Relaxed structures: ZrNiSi2

Films of ZrNiSi2 with (100) faces were cut to different thicknesses. Each has the bulk's composition, and bare surfaces. Indices refer to the conventional cell of the ordered crystal (Pmn21). The in-plane lattice was held at the bulk's, and all atoms relaxed.

The (100) surface of ZrNiSi2 (Pmn21), 9.6 Å film, relaxed in PBEsol (Quantum ESPRESSO):
20
Lattice="5.639 0 0 0 5.173 0 0 0 20.6975" pbc="T T F"
Si 3.517 3.103 6.365
Si 1.512 4.52 6.429
Ni 3.362 0.749 6.586
Zr 0.556 1.962 6.662
Si 2.047 0.651 8.441
Si 4.208 1.891 8.429
Zr 5.103 4.484 8.368
Ni 2.256 3.345 8.455
Ni 3.399 0.697 10.349
Zr 0.51 1.886 10.349
Si 3.616 3.303 10.349
Si 1.365 4.434 10.349
Ni 2.256 3.345 12.242
Si 2.047 0.651 12.257
Si 4.208 1.891 12.268
Zr 5.103 4.484 12.33
Zr 0.556 1.962 14.036
Ni 3.362 0.749 14.111
Si 3.517 3.103 14.332
Si 1.512 4.52 14.269
